Relaxed structures: GaAl4As2Sb3

The amount of Zn in GaAl4As2Sb3 was varied, by putting it in place of one Ga atom in cells of 70 and 40 atoms. In each cell the atoms and the lattice relaxed.

GaAl4As2Sb3 (R3m), relaxed in HSE12s:
{"group": "R3m", "cell": {"a": 4.221, "c": 51.669}, "sites": [["Al", "3a", 0, 0, 0.0018], ["Al", "3a", 0, 0, 0.203], ["Al", "3a", 0, 0, 0.397], ["Al", "3a", 0, 0, 0.5983], ["As", "3a", 0, 0, 0.0495], ["As", "3a", 0, 0, 0.2508], ["Ga", "3a", 0, 0, 0.8], ["Sb", "3a", 0, 0, 0.4486], ["Sb", "3a", 0, 0, 0.6498], ["Sb", "3a", 0, 0, 0.8512]]}

Zn substituting for Ga in GaAl4As2Sb3 (R3m), 14.3% Zn, relaxed in r2SCAN:
{"group": "R3", "cell": {"a": 11.139, "c": 51.917}, "sites": [["Al", "3a", 0, 0, 0.2588], ["Al", "3a", 0, 0, 0.4603], ["Al", "3a", 0, 0, 0.654], ["Al", "3a", 0, 0, 0.8552], ["Al", "9b", 0.0476, 0.2381, 0.3207], ["Al", "9b", 0.0477, 0.238, 0.9254], ["Al", "9b", 0.0479, 0.2394, 0.1266], ["Al", "9b", 0.0482, 0.2382, 0.522], ["Al", "9b", 0.1422, 0.7138, 0.4603], ["Al", "9b", 0.1429, 0.7142, 0.8552], ["Al", "9b", 0.1432, 0.7147, 0.2588], ["Al", "9b", 0.1449, 0.7137, 0.6536], ["As", "3a", 0, 0, 0.6065], ["As", "3a", 0, 0, 0.8077], ["As", "9b", 0.0474, 0.238, 0.2731], ["As", "9b", 0.0484, 0.2382, 0.4745], ["As", "9b", 0.1423, 0.7145, 0.6062], ["As", "9b", 0.1432, 0.7142, 0.8077], ["Ga", "9b", 0.0468, 0.2402, 0.7237], ["Ga", "9b", 0.1438, 0.7169, 0.0571], ["Sb", "3a", 0, 0, 0.0064], ["Sb", "3a", 0, 0, 0.2075], ["Sb", "3a", 0, 0, 0.4087], ["Sb", "9b", 0.0467, 0.2338, 0.0754], ["Sb", "9b", 0.0477, 0.2382, 0.8741], ["Sb", "9b", 0.0486, 0.2389, 0.6729], ["Sb", "9b", 0.1421, 0.7132, 0.4087], ["Sb", "9b", 0.1421, 0.7145, 0.0062], ["Sb", "9b", 0.1432, 0.7149, 0.2074], ["Zn", "3a", 0, 0, 0.0562]]}

Zn substituting for Ga in GaAl4As2Sb3 (R3m), 14.3% Zn, relaxed in PBEsol:
{"group": "R3", "cell": {"a": 11.11, "c": 51.791}, "sites": [["Al", "3a", 0, 0, 0.0318], ["Al", "3a", 0, 0, 0.2255], ["Al", "3a", 0, 0, 0.4266], ["Al", "3a", 0, 0, 0.8303], ["Al", "9b", 0.0475, 0.238, 0.8921], ["Al", "9b", 0.0477, 0.238, 0.4969], ["Al", "9b", 0.0479, 0.2394, 0.6981], ["Al", "9b", 0.0483, 0.2382, 0.0933], ["Al", "9b", 0.1422, 0.7137, 0.0317], ["Al", "9b", 0.1429, 0.7142, 0.4266], ["Al", "9b", 0.1434, 0.7149, 0.8302], ["Al", "9b", 0.1449, 0.7136, 0.225], ["As", "3a", 0, 0, 0.1779], ["As", "3a", 0, 0, 0.379], ["As", "9b", 0.0474, 0.238, 0.8445], ["As", "9b", 0.0484, 0.2382, 0.0458], ["As", "9b", 0.1423, 0.7145, 0.1775], ["As", "9b", 0.1433, 0.7142, 0.379], ["Ga", "9b", 0.0467, 0.2403, 0.2952], ["Ga", "9b", 0.1438, 0.7171, 0.6286], ["Sb", "3a", 0, 0, 0.578], ["Sb", "3a", 0, 0, 0.7789], ["Sb", "3a", 0, 0, 0.9802], ["Sb", "9b", 0.0466, 0.2329, 0.6468], ["Sb", "9b", 0.0477, 0.2382, 0.4455], ["Sb", "9b", 0.0487, 0.239, 0.2444], ["Sb", "9b", 0.142, 0.7145, 0.5778], ["Sb", "9b", 0.1421, 0.7131, 0.9801], ["Sb", "9b", 0.1433, 0.715, 0.7789], ["Zn", "3a", 0, 0, 0.6276]]}

Zn substituting for Ga in GaAl4As2Sb3 (R3m), 25% Zn, spin-polarized, relaxed in r2SCAN:
{"group": "R3m", "cell": {"a": 8.415, "c": 51.959}, "sites": [["Al", "3a", 0, 0, 0.1031], ["Al", "3a", 0, 0, 0.297], ["Al", "3a", 0, 0, 0.4984], ["Al", "3a", 0, 0, 0.9013], ["Al", "9b", 0.0002, 0.5001, 0.9017], ["Al", "9b", 0.0016, 0.5008, 0.1031], ["Al", "9b", 0.0021, 0.501, 0.2965], ["Al", "9b", 0.1669, 0.3337, 0.8313], ["As", "3a", 0, 0, 0.2495], ["As", "3a", 0, 0, 0.4511], ["As", "9b", 0.1667, 0.3334, 0.7839], ["As", "9b", 0.1672, 0.3344, 0.5824], ["Ga", "9b", 0.1683, 0.3366, 0.0333], ["Sb", "3a", 0, 0, 0.0514], ["Sb", "3a", 0, 0, 0.6491], ["Sb", "3a", 0, 0, 0.85], ["Sb", "9b", 0.0006, 0.5003, 0.8504], ["Sb", "9b", 0.0009, 0.5004, 0.6492], ["Sb", "9b", 0.1693, 0.3387, 0.3851], ["Zn", "3a", 0, 0, 0.6987]]}

Zn substituting for Ga in GaAl4As2Sb3 (R3m), 25% Zn, spin-polarized, relaxed in PBEsol:
{"group": "R3m", "cell": {"a": 8.394, "c": 51.811}, "sites": [["Al", "3a", 0, 0, 0.0987], ["Al", "3a", 0, 0, 0.5016], ["Al", "3a", 0, 0, 0.703], ["Al", "3a", 0, 0, 0.897], ["Al", "9b", 0.0005, 0.5002, 0.5021], ["Al", "9b", 0.1668, 0.3336, 0.4316], ["Al", "9b", 0.1675, 0.335, 0.2303], ["Al", "9b", 0.1678, 0.3355, 0.0368], ["As", "3a", 0, 0, 0.549], ["As", "3a", 0, 0, 0.7506], ["As", "9b", 0, 0.5, 0.5496], ["As", "9b", 0.0011, 0.5005, 0.751], ["Ga", "9b", 0.0039, 0.502, 0.2999], ["Sb", "3a", 0, 0, 0.15], ["Sb", "3a", 0, 0, 0.3507], ["Sb", "3a", 0, 0, 0.9486], ["Sb", "9b", 0.0067, 0.5034, 0.9483], ["Sb", "9b", 0.167, 0.334, 0.4829], ["Sb", "9b", 0.1672, 0.3344, 0.684], ["Zn", "3a", 0, 0, 0.3012]]}
